Relaxed structures: MgSn3O4

In a sheet of MgSn3O4, a fraction x of the Mg atoms was replaced by Zn. Every composition used one cell of 16 atoms with 2 of these sites, and the atoms and the in-plane lattice relaxed.

A sheet of MgSn3O4, relaxed in PBEsol (VASP):
16
Lattice="-3.8517 3.8517 0 -3.8517 -3.8517 0 0 0 19.9854" pbc="T T F"
Sn -4.815 -0.963 6.478
Sn -0.963 -0.963 6.478
O -2.889 -0.963 7.603
O -4.815 0.963 7.603
O -0.963 0.963 7.603
O -2.889 2.889 7.603
Mg -2.889 -2.889 8.013
Mg -2.889 0.963 8.013
Sn -2.889 -2.889 11.162
Sn -2.889 0.963 11.162
O -2.889 -0.963 12.306
O -4.815 0.963 12.306
O -0.963 0.963 12.306
O -2.889 2.889 12.306
Sn -4.815 -0.963 13.46
Sn -0.963 -0.963 13.46

A sheet of MgZnSn6O8, relaxed in PBEsol (VASP):
16
Lattice="-3.8487 3.8487 0 -3.8487 -3.8487 0 0 0 19.9897" pbc="T T F"
Sn -4.811 -0.962 6.55
Sn -0.962 -0.962 6.55
O -4.809 -2.887 7.681
O -6.735 -0.961 7.681
O -2.887 -0.964 7.681
O -4.812 0.962 7.681
Mg -2.887 0.962 8.112
Zn -2.887 -2.887 8.196
Sn -2.887 -2.887 11.104
Sn -2.887 0.962 11.139
O -2.887 -0.961 12.264
O -4.809 0.962 12.264
O -0.964 0.962 12.264
O -2.887 2.885 12.264
Sn -4.811 -0.962 13.419
Sn -0.962 -0.962 13.419

A sheet of ZnSn3O4, relaxed in PBEsol (VASP):
16
Lattice="-3.8429 3.8429 0 -3.8429 -3.8429 0 0 0 19.9989" pbc="T T F"
Sn -4.804 -0.961 6.594
Sn -0.961 -0.961 6.594
O -2.882 -0.961 7.729
O -4.804 0.961 7.729
O -0.961 0.961 7.729
O -2.882 2.882 7.729
Zn -2.882 -2.882 8.282
Zn -2.882 0.961 8.282
Sn -2.882 -2.882 11.065
Sn -2.882 0.961 11.065
O -2.882 -0.961 12.205
O -4.804 0.961 12.205
O -0.961 0.961 12.205
O -2.882 2.882 12.205
Sn -4.804 -0.961 13.363
Sn -0.961 -0.961 13.363
